Computed properties of BaLaPd2 (P4/mmm)

The starting structure is a calculated one from the Alexandria database (agm001148852).

Method
r2SCAN: meta-GGA DFT (our DFT code), gave the structure
PBEsol: plane-wave DFT (our DFT code), relaxed for itself

Computing times, on virtual CPUs of a shared AMD EPYC server
Method | k-points | One run
r2SCAN (our DFT code) | 9×9×5 | 16 s on 1 CPU
PBEsol (our DFT code) | 9×9×5 | 16 s on 1 CPU
r2SCAN+SOC (our DFT code) | 9×9×5 | 64 s on 1 CPU
HSE06 (our DFT code) | 7×7×4 | 38 s on 2 CPUs
One run is the wall time to compute the 4-atom cell from scratch, at fixed geometry with those k-points, plus any analysis of its bands, orbitals and charges, which differs between methods.

The plasma energy is the unscreened one, from the bands' slopes on the Fermi surface, which was sampled on a fine grid of its own, and not on the k-mesh. It is not the plasmon's energy, which is shifted by transitions between bands. Among metals that have been measured, Drude fits to optical data mostly come within 10% of such values for simple and noble metals. They are up to about 40% lower for transition metals and their compounds, and lower still for strongly correlated ones. The mean over directions is a root mean square. The resistivity is only the part that phonons cause in a perfect, ordered crystal, by the Boltzmann equation with harmonic phonons and no thermal expansion. In tests, half of 74 compounds measured 1.1 to 2 times r2SCAN's value, or 1.2 to 2.1 times PBEsol's, in part from their defects. A quarter measured more, carbides often several times as much, and a few about a third less than was computed. The mean over directions is the inverse of the mean conductivity, and is near a polycrystal's value.

Structure
The crystal is tetragonal (P4/mmm). Its primitive cell in POSCAR format:
BaLaPd2
1.0
3.7705 0 0
0 3.7705 0
0 0 7.5914
Pd Ba La
2 1 1
Direct
0.5 0.5 0.2977
0.5 0.5 0.7023
0 0 0
0 0 0.5

Stability
At 0 K, r2SCAN finds no imaginary vibration in a supercell of 128 atoms.

Properties
Property | r2SCAN | PBEsol
Formation energy (eV/atom) | −0.706 | −0.632
Volume per atom (Å³) | 26.98 | 25.69
Resistivity from phonons at 300 K (mean over directions), in μΩ cm | 27.4 | 29.2
Drude plasma energy (mean over directions), in eV | 4.16 | 4.18

It has no band gap in r2SCAN. It has none in HSE06 either. GAM in the program VASP disagrees on the volume per atom, giving 29.29 Å³.